Relaxed structures: GeSb2S2Te2

In GeSb2S2Te2, every Sb atom was replaced by As, In or Bi. Each began in the structure of GeSb2S2Te2, and the atoms and the lattice relaxed within its symmetry.

GeIn2S2Te2 (R3m), relaxed in rev-vdW-DF2 (VASP):
{"group": "R3m", "cell": {"a": 3.753, "c": 44.207}, "sites": [["Ge", "3a", 0, 0, 0.9881], ["In", "3a", 0, 0, 0.1491], ["In", "3a", 0, 0, 0.8689], ["S", "3a", 0, 0, 0.2922], ["S", "3a", 0, 0, 0.5652], ["Te", "3a", 0, 0, 0.4373], ["Te", "3a", 0, 0, 0.6992]]}
